Tetragonal NbWRu6Si4 from first principles

NbWRu6Si4 was modelled from WRu3Si2 (P4/mmm) by replacing 50% of the W by Nb in an ordered pattern.

PBEsol: plane-wave DFT (our DFT code), gave the structure
HSE06: hybrid DFT (our DFT code), relaxed for itself
SevenNet-l3i5: machine-learned potential, relaxed for itself
MS0: meta-GGA DFT (VASP), relaxed for itself

Computing times, on virtual CPUs of a shared AMD EPYC server
Method | k-points | One run
PBEsol (our DFT code) | 8×8×8 | 62 s on 1 CPU
r2SCAN (our DFT code) | 8×8×8 | 55 s on 1 CPU
MS0 (VASP) | 8×8×8 | not given
HSE06 (our DFT code) | 8×8×8 | 38 s on 16 CPUs
HISS (our DFT code) | 8×8×8 | 47 s on 16 CPUs
SevenNet-l3i5 | n/a | under 1 s on 1 CPU
PBEsol+DMFT (w2dynamics) | 8×8×8 | not given
One run is the wall time to compute the 12-atom cell from scratch, at fixed geometry with those k-points, plus any analysis of its bands, orbitals and charges, which differs between methods. DMFT's k-points and times are for primitive cells, which can have fewer atoms, and one run covers its bands and all the iterations of its loop.

HSE06 tends to make a metal's bands too wide and its moments too large, so a GGA is often nearer to measurement. MS0 is the first meta-GGA “made simple”. The density of states is a broadened average over interpolated bands, and can be 20% or more from the value at the Fermi level itself.

Property | PBEsol | HSE06 | SevenNet-l3i5 | MS0
Formation energy (eV/atom) | −0.549 | −0.661 | −0.487 | −0.485
Volume per atom (Å³) | 13.15 | 13.07 | 13.90 | 13.17
Bulk modulus (GPa) | 284 | n/a | 243 | n/a
Density of states within 0.4 eV of E_F (states/eV per atom) | 0.50 | 0.35 | n/a | 0.45
Shear modulus (GPa) | 123 | n/a | 59 | n/a
Debye temperature from elasticity (K) | 484 | n/a | 340 | n/a

It has no band gap in PBEsol. It has none in HSE06 or HISS either. Dynamical mean-field theory (PBEsol+DMFT in w2dynamics; U = 3 eV and J = 0.48 eV on Nb d; U = 4.7 eV and J = 0.62 eV on Ru d) describes the paramagnet at 600 K. Such results depend on U and J. The paramagnet is a Fermi liquid. It has a mass enhancement of 1.1 and no large unscreened d moment.

At 0 K, PBEsol finds no imaginary vibration at the zone centre, though HSE06 finds it unstable, with imaginary vibration at the zone centre (down to 46i cm⁻¹).

{"space_group": "I4/mmm (No. 139)", "abc_angstrom": [4.078, 4.078, 18.978], "angles": [90, 90, 90], "sites": [["Si", "4e", 0, 0, 0.1704], ["Si", "4e", 0, 0, 0.3287], ["Ru", "4d", 0, 0.5, 0.25], ["Ru", "8g", 0, 0.5, 0.0982], ["Nb", "2a", 0, 0, 0], ["W", "2b", 0, 0, 0.5]]}